Relaxed structures: HfTiZr4Si4

Biaxial strain was applied to HfTiZr4Si4 in the (001) plane. Positive strain is tensile. The atoms and the rest of the lattice relaxed, so that the only stress is the imposed one.

HfTiZr4Si4 (P4/m), relaxed in r2SCAN+SOC:
{"group": "P4/m", "cell": {"a": 6.963, "c": 3.73}, "sites": [["Hf", "1c", 0.5, 0.5, 0], ["Si", "4j", 0.1221, 0.3737, 0], ["Ti", "1a", 0, 0, 0], ["Zr", "4k", 0.1715, 0.6761, 0.5]]}

HfTiZr4Si4 (P4/m), relaxed in HSE03:
{"group": "P4/m", "cell": {"a": 6.955, "c": 3.721}, "sites": [["Hf", "1c", 0.5, 0.5, 0], ["Si", "4j", 0.1222, 0.3728, 0], ["Ti", "1a", 0, 0, 0], ["Zr", "4k", 0.1707, 0.6761, 0.5]]}

HfTiZr4Si4 (P4/m), -2% biaxial strain in the (001) plane, relaxed in r2SCAN:
{"group": "P4/m", "cell": {"a": 6.825, "c": 3.794}, "sites": [["Hf", "1c", 0.5, 0.5, 0], ["Si", "4j", 0.1217, 0.3725, 0], ["Ti", "1a", 0, 0, 0], ["Zr", "4k", 0.172, 0.6763, 0.5]]}

HfTiZr4Si4 (P4/m), -2% biaxial strain in the (001) plane, relaxed in PBEsol:
{"group": "P4/m", "cell": {"a": 6.781, "c": 3.75}, "sites": [["Hf", "1c", 0.5, 0.5, 0], ["Si", "4j", 0.1216, 0.372, 0], ["Ti", "1a", 0, 0, 0], ["Zr", "4k", 0.1725, 0.6762, 0.5]]}

HfTiZr4Si4 (P4/m), -2% biaxial strain in the (001) plane, relaxed in r2SCAN+SOC:
{"group": "P4/m", "cell": {"a": 6.824, "c": 3.793}, "sites": [["Hf", "1c", 0.5, 0.5, 0], ["Si", "4j", 0.1218, 0.3726, 0], ["Ti", "1a", 0, 0, 0], ["Zr", "4k", 0.172, 0.6763, 0.5]]}

HfTiZr4Si4 (P4/m), -2% biaxial strain in the (001) plane, relaxed in HSE06:
{"group": "P4/m", "cell": {"a": 6.813, "c": 3.781}, "sites": [["Hf", "1c", 0.5, 0.5, 0], ["Si", "4j", 0.1218, 0.3715, 0], ["Ti", "1a", 0, 0, 0], ["Zr", "4k", 0.1711, 0.6762, 0.5]]}

HfTiZr4Si4 (P4/m), -2% biaxial strain in the (001) plane, relaxed in HSE03:
{"group": "P4/m", "cell": {"a": 6.816, "c": 3.784}, "sites": [["Hf", "1c", 0.5, 0.5, 0], ["Si", "4j", 0.1217, 0.3716, 0], ["Ti", "1a", 0, 0, 0], ["Zr", "4k", 0.1713, 0.6763, 0.5]]}

HfTiZr4Si4 (P4/m), -1% biaxial strain in the (001) plane, relaxed in r2SCAN:
{"group": "P4/m", "cell": {"a": 6.894, "c": 3.761}, "sites": [["Hf", "1c", 0.5, 0.5, 0], ["Si", "4j", 0.1219, 0.3731, 0], ["Ti", "1a", 0, 0, 0], ["Zr", "4k", 0.1717, 0.6762, 0.5]]}

HfTiZr4Si4 (P4/m), -1% biaxial strain in the (001) plane, relaxed in PBEsol:
{"group": "P4/m", "cell": {"a": 6.851, "c": 3.717}, "sites": [["Hf", "1c", 0.5, 0.5, 0], ["Si", "4j", 0.1218, 0.3726, 0], ["Ti", "1a", 0, 0, 0], ["Zr", "4k", 0.1722, 0.6761, 0.5]]}

HfTiZr4Si4 (P4/m), -1% biaxial strain in the (001) plane, relaxed in r2SCAN+SOC:
{"group": "P4/m", "cell": {"a": 6.893, "c": 3.761}, "sites": [["Hf", "1c", 0.5, 0.5, 0], ["Si", "4j", 0.1219, 0.3731, 0], ["Ti", "1a", 0, 0, 0], ["Zr", "4k", 0.1717, 0.6761, 0.5]]}

HfTiZr4Si4 (P4/m), -1% biaxial strain in the (001) plane, relaxed in HSE06:
{"group": "P4/m", "cell": {"a": 6.883, "c": 3.749}, "sites": [["Hf", "1c", 0.5, 0.5, 0], ["Si", "4j", 0.1221, 0.3721, 0], ["Ti", "1a", 0, 0, 0], ["Zr", "4k", 0.1708, 0.676, 0.5]]}

HfTiZr4Si4 (P4/m), -1% biaxial strain in the (001) plane, relaxed in HSE03:
{"group": "P4/m", "cell": {"a": 6.885, "c": 3.751}, "sites": [["Hf", "1c", 0.5, 0.5, 0], ["Si", "4j", 0.122, 0.3722, 0], ["Ti", "1a", 0, 0, 0], ["Zr", "4k", 0.171, 0.6762, 0.5]]}

HfTiZr4Si4 (P4/m), +1% biaxial strain in the (001) plane, relaxed in r2SCAN:
{"group": "P4/m", "cell": {"a": 7.034, "c": 3.699}, "sites": [["Hf", "1c", 0.5, 0.5, 0], ["Si", "4j", 0.1222, 0.3741, 0], ["Ti", "1a", 0, 0, 0], ["Zr", "4k", 0.1714, 0.6761, 0.5]]}

HfTiZr4Si4 (P4/m), +1% biaxial strain in the (001) plane, relaxed in PBEsol:
{"group": "P4/m", "cell": {"a": 6.989, "c": 3.645}, "sites": [["Hf", "1c", 0.5, 0.5, 0], ["Si", "4j", 0.1224, 0.3735, 0], ["Ti", "1a", 0, 0, 0], ["Zr", "4k", 0.172, 0.6763, 0.5]]}

HfTiZr4Si4 (P4/m), +1% biaxial strain in the (001) plane, relaxed in r2SCAN+SOC:
{"group": "P4/m", "cell": {"a": 7.032, "c": 3.699}, "sites": [["Hf", "1c", 0.5, 0.5, 0], ["Si", "4j", 0.1223, 0.3742, 0], ["Ti", "1a", 0, 0, 0], ["Zr", "4k", 0.1714, 0.6761, 0.5]]}

HfTiZr4Si4 (P4/m), +1% biaxial strain in the (001) plane, relaxed in HSE06:
{"group": "P4/m", "cell": {"a": 7.022, "c": 3.69}, "sites": [["Hf", "1c", 0.5, 0.5, 0], ["Si", "4j", 0.1225, 0.3731, 0], ["Ti", "1a", 0, 0, 0], ["Zr", "4k", 0.1704, 0.676, 0.5]]}

HfTiZr4Si4 (P4/m), +1% biaxial strain in the (001) plane, relaxed in HSE03:
{"group": "P4/m", "cell": {"a": 7.024, "c": 3.691}, "sites": [["Hf", "1c", 0.5, 0.5, 0], ["Si", "4j", 0.1224, 0.3733, 0], ["Ti", "1a", 0, 0, 0], ["Zr", "4k", 0.1706, 0.6762, 0.5]]}

HfTiZr4Si4 (P4/m), +2% biaxial strain in the (001) plane, relaxed in r2SCAN:
{"group": "P4/m", "cell": {"a": 7.103, "c": 3.661}, "sites": [["Hf", "1c", 0.5, 0.5, 0], ["Si", "4j", 0.1225, 0.3745, 0], ["Ti", "1a", 0, 0, 0], ["Zr", "4k", 0.1715, 0.6763, 0.5]]}

HfTiZr4Si4 (P4/m), +2% biaxial strain in the (001) plane, relaxed in PBEsol:
{"group": "P4/m", "cell": {"a": 7.058, "c": 3.605}, "sites": [["Hf", "1c", 0.5, 0.5, 0], ["Si", "4j", 0.1226, 0.374, 0], ["Ti", "1a", 0, 0, 0], ["Zr", "4k", 0.1719, 0.6765, 0.5]]}

HfTiZr4Si4 (P4/m), +2% biaxial strain in the (001) plane, relaxed in r2SCAN+SOC:
{"group": "P4/m", "cell": {"a": 7.102, "c": 3.659}, "sites": [["Hf", "1c", 0.5, 0.5, 0], ["Si", "4j", 0.1226, 0.3745, 0], ["Ti", "1a", 0, 0, 0], ["Zr", "4k", 0.1715, 0.6763, 0.5]]}

HfTiZr4Si4 (P4/m), +2% biaxial strain in the (001) plane, relaxed in HSE06:
{"group": "P4/m", "cell": {"a": 7.092, "c": 3.652}, "sites": [["Hf", "1c", 0.5, 0.5, 0], ["Si", "4j", 0.1229, 0.3734, 0], ["Ti", "1a", 0, 0, 0], ["Zr", "4k", 0.1705, 0.6763, 0.5]]}

HfTiZr4Si4 (P4/m), +2% biaxial strain in the (001) plane, relaxed in HSE03:
{"group": "P4/m", "cell": {"a": 7.094, "c": 3.653}, "sites": [["Hf", "1c", 0.5, 0.5, 0], ["Si", "4j", 0.1228, 0.3736, 0], ["Ti", "1a", 0, 0, 0], ["Zr", "4k", 0.1707, 0.6764, 0.5]]}

HfTiZr4Si4 (P4/m), +2% biaxial strain in the (001) plane, other dimensions held, relaxed in r2SCAN:
{"group": "P4/m", "cell": {"a": 7.103, "c": 3.731}, "sites": [["Hf", "1c", 0.5, 0.5, 0], ["Si", "4j", 0.1226, 0.3741, 0], ["Ti", "1a", 0, 0, 0], ["Zr", "4k", 0.1711, 0.6757, 0.5]]}

HfTiZr4Si4 (P4/m), +2% biaxial strain in the (001) plane, other dimensions held, relaxed in PBEsol:
{"group": "P4/m", "cell": {"a": 7.058, "c": 3.683}, "sites": [["Hf", "1c", 0.5, 0.5, 0], ["Si", "4j", 0.1227, 0.3734, 0], ["Ti", "1a", 0, 0, 0], ["Zr", "4k", 0.1716, 0.6759, 0.5]]}

HfTiZr4Si4 (P4/m), +2% biaxial strain in the (001) plane, other dimensions held, relaxed in r2SCAN+SOC:
{"group": "P4/m", "cell": {"a": 7.102, "c": 3.73}, "sites": [["Hf", "1c", 0.5, 0.5, 0], ["Si", "4j", 0.1226, 0.3741, 0], ["Ti", "1a", 0, 0, 0], ["Zr", "4k", 0.1711, 0.6757, 0.5]]}

HfTiZr4Si4 (P4/m), +2% biaxial strain in the (001) plane, other dimensions held, relaxed in HSE06:
{"group": "P4/m", "cell": {"a": 7.092, "c": 3.72}, "sites": [["Hf", "1c", 0.5, 0.5, 0], ["Si", "4j", 0.1229, 0.373, 0], ["Ti", "1a", 0, 0, 0], ["Zr", "4k", 0.17, 0.6757, 0.5]]}

HfTiZr4Si4 (P4/m), +2% biaxial strain in the (001) plane, other dimensions held, relaxed in HSE03:
{"group": "P4/m", "cell": {"a": 7.094, "c": 3.721}, "sites": [["Hf", "1c", 0.5, 0.5, 0], ["Si", "4j", 0.1228, 0.3732, 0], ["Ti", "1a", 0, 0, 0], ["Zr", "4k", 0.1702, 0.6758, 0.5]]}
